Relaxed structures: Yb2MnS4

One point defect at a time was put into Yb2MnS4: Yb-on-Mn antisite; Yb vacancy; O interstitial. The perfect cell has 28 atoms. Its lattice was held, and the atoms relaxed.

Yb2MnS4 (Fd-3m), spin-polarized, relaxed in PBEsol:
{"group": "Fd-3m", "origin": 2, "cell": {"a": 10.725}, "sites": [["Mn", "8b", 0.125, 0.125, 0.625], ["S", "32e", 0.0004, 0.0004, 0.7496], ["Yb", "16c", 0, 0, 0]]}

A neutral Yb-on-Mn antisite in Yb2MnS4 (Fd-3m), 28-atom cell, spin-polarized, relaxed in PBEsol:
{"group": "P-4m2", "cell": {"a": 7.583, "c": 10.725}, "sites": [["Mn", "1c", 0.5, 0.5, 0.5], ["Mn", "2g", 0, 0.5, 0.2502], ["S", "4j", 0, 0.2479, 0.3696], ["S", "4j", 0, 0.2707, 0.86], ["S", "4k", 0.2435, 0.5, 0.1217], ["S", "4k", 0.2532, 0.5, 0.6187], ["Yb", "1a", 0, 0, 0], ["Yb", "4j", 0, 0.2526, 0.6179], ["Yb", "4k", 0.2566, 0.5, 0.8698]]}

A neutral Yb vacancy in Yb2MnS4 (Fd-3m), 28-atom cell, spin-polarized, relaxed in PBEsol:
{"group": "P2/m", "cell": {"a": 7.583, "b": 7.583, "c": 10.725, "beta": 90.0}, "sites": [["Mn", "2m", 0.242, 0, 0.3757], ["Mn", "2n", 0.2359, 0.5, 0.127], ["S", "2m", 0.0141, 0, 0.7502], ["S", "2m", 0.4803, 0, 0.2531], ["S", "2n", 0.0091, 0.5, 0.7542], ["S", "2n", 0.4794, 0.5, 0.2476], ["S", "4o", 0.2361, 0.2697, 0.0106], ["S", "4o", 0.2497, 0.248, 0.5051], ["Yb", "1a", 0, 0, 0], ["Yb", "1f", 0, 0.5, 0.5], ["Yb", "1h", 0.5, 0.5, 0.5], ["Yb", "4o", 0.2698, 0.2465, 0.7578]]}
